Crystal record: RbLiVO3 (Cmcm)

The starting structure is that of CsNaTiO3 (Cmcm), with Ti replaced by V, Na replaced by Li, and Cs replaced by Rb.

Method
VASP relaxed the atoms and the lattice in PBE+U, with PBE PAW potentials (Li_sv, O, V_pv, Rb_sv), a 520 eV cutoff, Gaussian smearing of 0.05 eV, U = 3.25 eV on V d and 5×5×4 k-points along the computed cell's own vectors. r2SCAN was run once at that geometry, with no U, from the same starting spins. The spins are collinear and spin–orbit coupling is left out, so no moment has an orbital part. An atom's moment is the part within a sphere round it, so the atoms' moments needn't add up to the cell's. In a test, such moments on V to Ni lay typically 0.2 to 0.4 μB from measured ordered moments. In a test, a search of spin orders like the one below ended with antiparallel spins for three in four known antiferromagnets, and with parallel ones for seven in eight ferromagnets.

Computing times, on virtual CPUs of a shared server
Method | k-points | Work | Runs | Total CPU time
PBE+U (VASP) | 5×5×4 | 1 cell of 12 atoms, relaxed | 7 | 2.4 h
r2SCAN (VASP) | 5×5×4 | 1 cell of 12 atoms, fixed geometry | 1 | 20 min
A total includes any relaxation, mostly from another method's geometry, and further runs for band edges, spin states, other properties or references, whose cells and meshes can differ.

The atoms moved far, or the cell changed much in shape, as it relaxed. So its bonds may not be those of the starting structure. The PBE+U formation energy is against the pure elements, each relaxed by the same method but with no U on V. It includes the fitted corrections of Wang et al. (2021) that the Materials Project uses: −0.687 eV for each O and −1.700 eV for each V. In a test on known compounds, such values lay typically 0.05 eV per atom from measured enthalpies, and over 0.18 in one case of ten. It doesn't show whether the crystal is stable against other compounds.

Structure
The crystal is orthorhombic, Cmcm (No. 63), with a = 5.470 Å, b = 12.884 Å, c = 5.420 Å. These and the sites are of the conventional cell, and the computed one has 12 atoms.

Element | Site | Position | Spin moment in PBE+U (μB) | Spin moment in r2SCAN (μB)
Li | 4c | 0, 0.4832, 1/4 | 0.00 | 0.00
O | 4c | 0, 0.1836, 1/4 | −0.06 | −0.07
O | 8e | 0.2327, 0, 0 | −0.01 | −0.01
V | 4c | 0, 0.0493, 1/4 | 1.05 | 1.03
Rb | 4c | 0, 0.2461, 3/4 | 0.00 | 0.00

Results
Property | Method and value
Net spin moment of the 12-atom cell | PBE+U gives 2.00 μB, r2SCAN gives 2.00 μB
Formation energy | PBE+U gives −2.373 eV/atom
Volume | PBE+U gives 15.92 Å³ per atom

In PBE+U the state given has parallel spins, and a gap at the computed k-points. Its spins started with sizes of 3 μB on V. The crystal was first relaxed from a start with parallel spins, and two other patterns of signs were then tried at that geometry. The first state is the one given. The nearest other had antiparallel spins that cancel, and lay within 1 meV per atom of V of it, above or below. So small a difference leaves the true order open. The relaxation kept the symmetry of the atoms and their starting spins. Any distortions of under 0.02 Å were then averaged out.